VRh2Ir (P4/mmm)

VRh2Ir was modelled from VRh2Pt (P4/mmm) by replacing Pt by Ir.

We optimised the atoms and lattice with plane-wave r2SCAN in our DFT code, keeping the symmetry. For comparison we relaxed it with PBEsol (our DFT code).

Computing times, on virtual CPUs of a shared AMD EPYC server
Method | k-points | One run
r2SCAN (our DFT code) | 10×10×10 | 32 s on 1 CPU
PBEsol (our DFT code) | 10×10×10 | 24 s on 1 CPU
OFR2 (VASP) | 10×10×10 | not given
LAK (VASP) | 10×10×10 | not given
HSE06 (our DFT code) | 8×8×8 | 50 s on 2 CPUs
HSEsol (our DFT code) | 8×8×8 | 51 s on 2 CPUs
One run is the wall time to compute the 4-atom cell from scratch, at fixed geometry with those k-points, plus any analysis of its bands, orbitals and charges, which differs between methods.

The plasma energy is the unscreened one, from the bands' slopes on the Fermi surface, which was sampled on a fine grid of its own, and not on the k-mesh. It is not the plasmon's energy, which is shifted by transitions between bands. Among metals that have been measured, Drude fits to optical data mostly come within 10% of such values for simple and noble metals. They are up to about 40% lower for transition metals and their compounds, and lower still for strongly correlated ones. The mean over directions is a root mean square. Spin-orbit coupling can matter with Ir: in tests on metals with 5d elements, it lowered the plasma energy by 5% typically and 17% at most. The resistivity is only the part that phonons cause in a perfect, ordered crystal, by the Boltzmann equation with harmonic phonons and no thermal expansion. In tests, half of 74 compounds measured 1.1 to 2 times r2SCAN's value, or 1.2 to 2.1 times PBEsol's, in part from their defects. A quarter measured more, carbides often several times as much, and a few about a third less than was computed. Spin-orbit coupling is left out, and can matter with Ir: in tests with Ta, W, Re, Ir and Pt, leaving it out put the resistivity 4 to 36% low. The mean over directions is the inverse of the mean conductivity, and is near a polycrystal's value.

The crystal is tetragonal (P4/mmm). Its primitive cell in extended XYZ format, in Å:
4
Lattice="3.7695 0 0 0 3.7695 0 0 0 3.8169" pbc="T T T"
V 0 0 0
Rh 0 1.885 1.908
Rh 1.885 0 1.908
Ir 1.885 1.885 0

Method | Formation energy (eV/atom) | Volume per atom (Å³) | Resistivity from phonons at 300 K (mean over directions), in μΩ cm | Drude plasma energy (mean over directions), in eV
r2SCAN | −0.460 | 13.56 | 10.2 | 5.63
PBEsol | −0.434 | 13.37 | 10.4 | 5.55

It has no band gap in r2SCAN, and the states at the Fermi level are mainly Rh d, V d and Ir d. It has none in HSE06 or HSEsol either.

At 0 K, r2SCAN finds no imaginary vibration in a supercell of 256 atoms.